Relaxed structures: Hf5ZnSb3

One point defect at a time was put into Hf5ZnSb3: Zn vacancy; Hf vacancy (7-fold site); Zn interstitial. The perfect cell has 36 atoms. Its lattice was held, and the atoms relaxed.

A neutral Zn vacancy in Hf5ZnSb3 (P63/mcm), 36-atom cell, relaxed in r2SCAN:
{"group": "P-31m", "cell": {"a": 8.564, "c": 11.481}, "sites": [["Hf", "2c", "1/3", "2/3", 0], ["Hf", "2d", "1/3", "2/3", 0.5], ["Hf", "4h", "1/3", "2/3", 0.2491], ["Hf", "6k", 0, 0.2621, 0.122], ["Hf", "6k", 0, 0.2681, 0.6234], ["Sb", "6k", 0, 0.3858, 0.8746], ["Sb", "6k", 0, 0.386, 0.3735], ["Zn", "1b", 0, 0, 0.5], ["Zn", "2e", 0, 0, 0.2534]]}

A neutral Zn vacancy in Hf5ZnSb3 (P63/mcm), 36-atom cell, relaxed in PBEsol:
{"group": "P-31m", "cell": {"a": 8.494, "c": 11.407}, "sites": [["Hf", "2c", "1/3", "2/3", 0], ["Hf", "2d", "1/3", "2/3", 0.5], ["Hf", "4h", "1/3", "2/3", 0.2493], ["Hf", "6k", 0, 0.2613, 0.1209], ["Hf", "6k", 0, 0.2698, 0.6232], ["Sb", "6k", 0, 0.385, 0.3732], ["Sb", "6k", 0, 0.3866, 0.8742], ["Zn", "1b", 0, 0, 0.5], ["Zn", "2e", 0, 0, 0.254]]}

A neutral Hf vacancy (7-fold site) in Hf5ZnSb3 (P63/mcm), 36-atom cell, relaxed in r2SCAN:
{"group": "Amm2", "cell": {"a": 11.481, "b": 14.833, "c": 8.564}, "sites": [["Hf", "2a", 0, 0, 0.2705], ["Hf", "4c", 0.2561, 0, 0.7355], ["Hf", "4d", 0, 0.1346, 0.8685], ["Hf", "4e", 0.5, 0.1336, 0.8544], ["Hf", "8f", 0.1251, 0.1654, 0.5002], ["Hf", "8f", 0.2451, 0.1347, 0.1342], ["Hf", "8f", 0.3751, 0.1698, 0.5013], ["Sb", "2a", 0, 0, 0.6171], ["Sb", "2b", 0.5, 0, 0.5957], ["Sb", "4c", 0.2515, 0, 0.3806], ["Sb", "4d", 0, 0.1942, 0.1952], ["Sb", "4e", 0.5, 0.1792, 0.1903], ["Sb", "8f", 0.2509, 0.193, 0.8064], ["Zn", "4c", 0.1237, 0, 0], ["Zn", "4c", 0.3848, 0, 0.0153]]}

A neutral Hf vacancy (7-fold site) in Hf5ZnSb3 (P63/mcm), 36-atom cell, relaxed in PBEsol:
{"group": "Amm2", "cell": {"a": 11.407, "b": 14.713, "c": 8.494}, "sites": [["Hf", "2b", 0.5, 0, 0.729], ["Hf", "4c", 0.2436, 0, 0.2657], ["Hf", "4d", 0, 0.134, 0.1463], ["Hf", "4e", 0.5, 0.135, 0.1319], ["Hf", "8f", 0.1249, 0.1701, 0.4986], ["Hf", "8f", 0.2546, 0.1355, 0.8653], ["Hf", "8f", 0.3748, 0.1654, 0.4999], ["Sb", "2a", 0, 0, 0.4053], ["Sb", "2b", 0.5, 0, 0.3826], ["Sb", "4c", 0.2476, 0, 0.6198], ["Sb", "4d", 0, 0.1785, 0.8092], ["Sb", "4e", 0.5, 0.1939, 0.8052], ["Sb", "8f", 0.2494, 0.1927, 0.1933], ["Zn", "4c", 0.1152, 0, 0.9837], ["Zn", "4c", 0.3759, 0, 0.0001]]}

A neutral Zn interstitial in Hf5ZnSb3 (P63/mcm), 36-atom cell, relaxed in r2SCAN:
37
Lattice="8.5641 0 0 -4.282 7.4167 0 0 0 11.4811" pbc="T T T"
Zn 0.023 0.004 0.136
Hf 7.355 1.968 1.439
Sb 1.601 2.832 1.405
Sb 5.909 4.466 1.391
Hf 3.129 5.373 1.404
Sb 0.936 7.367 1.403
Hf -2 7.154 1.943
Hf 4.27 2.41 2.851
Hf -0.002 4.894 2.852
Zn 4.194 7.391 2.881
Sb 2.664 4.522 4.241
Hf 1.999 7.381 4.248
Hf 1.195 1.937 4.252
Sb -1.631 2.844 4.273
Hf -3.087 5.428 4.298
Sb -0.867 7.413 4.462
Hf 4.358 2.495 5.72
Hf 0.063 4.899 5.699
Zn -4.265 7.416 5.729
Sb 1.717 2.827 7.054
Hf 3.203 5.379 7.122
Hf -1.906 7.41 7.114
Sb 1.121 7.393 7.07
Hf -1.125 2.016 7.151
Sb -2.57 4.568 7.168
Zn 0.088 0.016 8.48
Hf 4.287 2.5 8.539
Hf 0.076 4.811 8.517
Sb -0.541 7.288 9.602
Hf 0.88 2.218 9.802
Hf 6.484 0.021 10.039
Sb 6.764 2.929 10.038
Sb 2.692 4.567 9.997
Hf -3.036 5.588 10.043
Zn 2.198 0.673 11.203
Hf 4.243 2.435 11.447
Hf -0.014 4.916 11.434

A neutral Zn interstitial in Hf5ZnSb3 (P63/mcm), 36-atom cell, relaxed in PBEsol:
37
Lattice="8.4944 0 0 -4.2472 7.3564 0 0 0 11.4074" pbc="T T T"
Zn 0.02 0 0.144
Hf 7.29 1.961 1.43
Sb 1.586 2.804 1.395
Sb 5.857 4.437 1.382
Hf 3.094 5.32 1.396
Sb 0.931 7.311 1.387
Hf -1.971 7.098 1.939
Hf 4.235 2.392 2.832
Hf -0.003 4.855 2.833
Zn 4.157 7.33 2.86
Hf 1.192 1.927 4.221
Sb -1.613 2.816 4.246
Sb 2.643 4.49 4.216
Hf 1.972 7.321 4.218
Hf -3.058 5.374 4.269
Sb -0.864 7.354 4.443
Hf 4.326 2.479 5.684
Hf 0.062 4.858 5.663
Zn -4.234 7.355 5.69
Sb 1.702 2.797 7.002
Sb 1.114 7.334 7.025
Hf -1.12 2.009 7.107
Sb -2.553 4.538 7.124
Hf 3.169 5.327 7.076
Hf -1.888 7.35 7.07
Zn 0.083 0.012 8.421
Hf 4.252 2.479 8.484
Hf 0.079 4.765 8.46
Sb -0.535 7.223 9.534
Hf 0.88 2.201 9.735
Sb 2.672 4.531 9.934
Hf 6.429 0.023 9.975
Sb 6.712 2.905 9.974
Hf -3.009 5.539 9.98
Zn 2.189 0.668 11.136
Hf 4.213 2.422 11.374
Hf -0.013 4.88 11.359
